Relaxed structures: Ti3MoAlCo

In Ti3MoAlCo, every Mo atom was replaced by Nb or W. Each began in the structure of Ti3MoAlCo, and the atoms and the lattice relaxed within its symmetry.

Ti3NbAlCo (Amm2), spin-polarized, relaxed in PBEsol (VASP):
{"group": "Amm2", "cell": {"a": 6.076, "b": 4.469, "c": 13.326}, "sites": [["Al", "2b", 0.5, 0, 0.4972], ["Al", "2b", 0.5, 0, 0.8352], ["Co", "2a", 0, 0, 0.5034], ["Co", "2b", 0.5, 0, 0.1594], ["Nb", "2a", 0, 0, 0.1675], ["Nb", "2a", 0, 0, 0.8357], ["Ti", "4c", 0.2395, 0, 0.0066], ["Ti", "4c", 0.2443, 0, 0.3317], ["Ti", "4c", 0.2477, 0, 0.6626]]}

Ti3WAlCo (Amm2), spin-polarized, relaxed in PBEsol (VASP):
{"group": "Amm2", "cell": {"a": 6.064, "b": 4.41, "c": 13.187}, "sites": [["Al", "2b", 0.5, 0, 0.4975], ["Al", "2b", 0.5, 0, 0.8349], ["Co", "2a", 0, 0, 0.5021], ["Co", "2b", 0.5, 0, 0.1654], ["Ti", "4c", 0.2397, 0, 0.0053], ["Ti", "4c", 0.2418, 0, 0.3295], ["Ti", "4c", 0.2455, 0, 0.665], ["W", "2a", 0, 0, 0.1653], ["W", "2a", 0, 0, 0.8354]]}
